Relaxed structures: LiCaAlF6

The Li and Al atoms of LiCaAlF6 were arranged in different patterns on the sites that they share. All patterns used one cell of 18 atoms with 4 of these sites, and the atoms and the lattice relaxed.

LiCaAlF6 (P-31c), relaxed in vdW-DF (SIESTA):
{"group": "P-31c", "cell": {"a": 5.146, "c": 9.793}, "sites": [["Al", "2d", "1/3", "2/3", 0.75], ["Ca", "2b", 0, 0, 0], ["F", "12i", 0.0285, 0.3765, 0.6419], ["Li", "2c", "1/3", "2/3", 0.25]]}

LiCaAlF6 (P312), relaxed in PBE (ABINIT):
{"group": "P312", "cell": {"a": 5.073, "c": 4.887}, "sites": [["Al", "1d", "1/3", "2/3", 0.5], ["Ca", "1e", "2/3", "1/3", 0], ["F", "6l", 0.0415, 0.3635, 0.2868], ["Li", "1b", 0, 0, 0.5]]}

LiCaAlF6 (P312), relaxed in vdW-DF (SIESTA):
{"group": "P312", "cell": {"a": 5.136, "c": 4.911}, "sites": [["Al", "1f", "2/3", "1/3", 0.5], ["Ca", "1a", 0, 0, 0], ["F", "6l", 0.376, 0.0274, 0.2845], ["Li", "1d", "1/3", "2/3", 0.5]]}

LiCaAlF6 (P-31m), unstable to distortion according to a learned potential, relaxed in PBE (ABINIT):
{"group": "P-31m", "cell": {"a": 5.138, "c": 10.233}, "sites": [["Al", "2d", "1/3", "2/3", 0.5], ["Ca", "2e", 0, 0, 0.178], ["F", "6k", 0, 0.3769, 0.4068], ["F", "6k", 0, 0.3874, 0.8794], ["Li", "2c", "1/3", "2/3", 0]]}

LiCaAlF6 (P-31m), unstable to distortion according to a learned potential, relaxed in vdW-DF (SIESTA):
{"group": "P-31m", "cell": {"a": 5.231, "c": 9.722}, "sites": [["Al", "2d", "1/3", "2/3", 0.5], ["Ca", "2e", 0, 0, 0.1894], ["F", "6k", 0, 0.3705, 0.4026], ["F", "6k", 0, 0.3865, 0.8716], ["Li", "2c", "1/3", "2/3", 0]]}
